Relaxed structures: Sb2SeTe2

Biaxial strain was applied to a sheet of Sb2SeTe2 in its plane. Positive strain is tensile. Only the atoms relaxed in the strained cells.

A sheet of Sb2SeTe2, +0.75% biaxial strain in its plane, relaxed in PBEsol (VASP):
5
Lattice="4.1885 0 0 -2.0943 3.6274 0 0 0 20.2452" pbc="T T F"
Te 0 2.418 6.531
Sb 2.094 1.209 8.27
Te 0 0 10.269
Sb 0 2.418 12.27
Se 2.094 1.209 13.7

A sheet of Sb2SeTe2, +1.5% biaxial strain in its plane, relaxed in PBEsol (VASP):
5
Lattice="4.2197 0 0 -2.1099 3.6544 0 0 0 20.2452" pbc="T T F"
Te 0 2.436 6.558
Sb 2.11 1.218 8.284
Te 0 0 10.268
Sb 0 2.436 12.258
Se 2.11 1.218 13.671

A sheet of Sb2SeTe2, +2.25% biaxial strain in its plane, relaxed in PBEsol (VASP):
5
Lattice="4.2509 0 0 -2.1255 3.6814 0 0 0 20.2452" pbc="T T F"
Te 0 2.454 6.585
Sb 2.125 1.227 8.298
Te 0 0 10.268
Sb 0 2.454 12.246
Se 2.125 1.227 13.643
